Relaxed structures: La2O3

In La2O3, every La atom was replaced by Y or In. Each began in the structure of La2O3, and the atoms and the lattice relaxed within its symmetry.

La2O3 (P-3m1), relaxed in PBEsol (SIESTA):
{"group": "P-3m1", "cell": {"a": 3.921, "c": 6.037}, "sites": [["La", "2d", "1/3", "2/3", 0.2445], ["O", "1a", 0, 0, 0], ["O", "2d", "1/3", "2/3", 0.6464]]}

Y2O3 (P-3m1), relaxed in LAK (VASP):
{"group": "P-3m1", "cell": {"a": 3.681, "c": 5.937}, "sites": [["O", "1a", 0, 0, 0], ["O", "2d", "1/3", "2/3", 0.6468], ["Y", "2d", "1/3", "2/3", 0.2493]]}

Y2O3 (P-3m1), relaxed in PBEsol (SIESTA):
{"group": "P-3m1", "cell": {"a": 3.645, "c": 5.788}, "sites": [["O", "1a", 0, 0, 0], ["O", "2d", "1/3", "2/3", 0.6468], ["Y", "2d", "1/3", "2/3", 0.2485]]}

In2O3 (P-3m1), unstable to distortion according to a learned potential, relaxed in PBE (VASP):
{"group": "P-3m1", "cell": {"a": 3.444, "c": 6.325}, "sites": [["In", "2d", "1/3", "2/3", 0.2329], ["O", "1a", 0, 0, 0], ["O", "2d", "1/3", "2/3", 0.6567]]}

In2O3 (P-3m1), unstable to distortion according to a learned potential, relaxed in LAK (VASP):
{"group": "P-3m1", "cell": {"a": 3.467, "c": 6.142}, "sites": [["In", "2d", "1/3", "2/3", 0.2399], ["O", "1a", 0, 0, 0], ["O", "2d", "1/3", "2/3", 0.6544]]}

In2O3 (P-3m1), unstable to distortion according to a learned potential, relaxed in PBEsol (SIESTA):
{"group": "P-3m1", "cell": {"a": 3.454, "c": 6.074}, "sites": [["In", "2d", "1/3", "2/3", 0.2365], ["O", "1a", 0, 0, 0], ["O", "2d", "1/3", "2/3", 0.6515]]}

Y2O3 (P-3m1), held on the lattice of La2O3, relaxed in PBE (VASP):
{"group": "P-3m1", "cell": {"a": 3.938, "c": 6.182}, "sites": [["O", "1a", 0, 0, 0], ["O", "2d", "1/3", "2/3", 0.6419], ["Y", "2d", "1/3", "2/3", 0.2626]]}

Y2O3 (P-3m1), held on the lattice of La2O3, relaxed in LAK (VASP):
{"group": "P-3m1", "cell": {"a": 3.961, "c": 6.249}, "sites": [["O", "1a", 0, 0, 0], ["O", "2d", "1/3", "2/3", 0.6424], ["Y", "2d", "1/3", "2/3", 0.2621]]}

Y2O3 (P-3m1), held on the lattice of La2O3, relaxed in PBEsol (SIESTA):
{"group": "P-3m1", "cell": {"a": 3.921, "c": 6.037}, "sites": [["O", "1a", 0, 0, 0], ["O", "2d", "1/3", "2/3", 0.6433], ["Y", "2d", "1/3", "2/3", 0.2603]]}
